Computed properties of B4PAsSb2 (I-42m)

The starting structure is that of BP (F-43m), with 1/2 of the P replaced by Sb and 1/4 of the P replaced by As in one ordered arrangement.

Method
Structure relaxed by PBEsol in the program VASP. Also run on that structure: the hybrid HSE06@PBE (GPAW). Relaxed separately: the machine-learned potential PET-OMat-S+D3(BJ).

Computing times, on virtual CPUs of a shared Intel Xeon server
Method | k-points | One run
PBEsol (VASP) | 7×7×7 | not given
MS2 (GPAW) | 7×7×7 | 4.7 min on 4 CPUs
HSE06@PBE (GPAW) | 4×4×4 | 3 min on 2 CPUs
PET-OMat-S+D3(BJ) | n/a | under 1 s on 1 CPU
One run is the wall time to compute the 8-atom cell from scratch, at fixed geometry with those k-points, plus any analysis of its bands, orbitals and charges, which differs between methods.

The formation energy's elemental references include orthorhombic P. The hardness isn't simulated, but is estimated as 0.151 times the shear modulus, by Teter's empirical rule. In tests on known covalent crystals, that was typically within 20% of the measured hardness, and at times 50% off. It leaves out the hardening of real samples by alloying, dopants and other defects.

Structure
data_B4PAsSb2
_symmetry_space_group_name_H-M 'I-42m'
_symmetry_Int_Tables_number 121
_cell_length_a 4.929
_cell_length_b 4.929
_cell_length_c 9.937
_cell_angle_alpha 90
_cell_angle_beta 90
_cell_angle_gamma 90
loop_
_atom_site_label
_atom_site_fract_x
_atom_site_fract_y
_atom_site_fract_z
B1 0.2385 0.2385 0.3891
P1 0 0 0.5
As1 0 0 0
Sb1 0 0.5 0.25

Stability
At 0 K, PBEsol finds no imaginary vibration at the zone centre. In PBEsol it is unstable against its elements.

Properties
Property | PBEsol | HSE06@PBE | PET-OMat-S+D3(BJ)
Band gap (eV) | 0.62 | 1.28 | n/a
Formation energy (eV/atom) | 0.161 | n/a | 0.156
Volume per atom (Å³) | 15.09 | n/a | 15.00
Bulk modulus (GPa) | 126 | n/a | 119
Vickers hardness estimate (GPa) | 16.1 | n/a | 15.0
Harmonic-mean electron mass (m_e) | 0.303 | n/a | n/a

In PBEsol the gap is indirect; the valence edge is mainly B p and Sb p.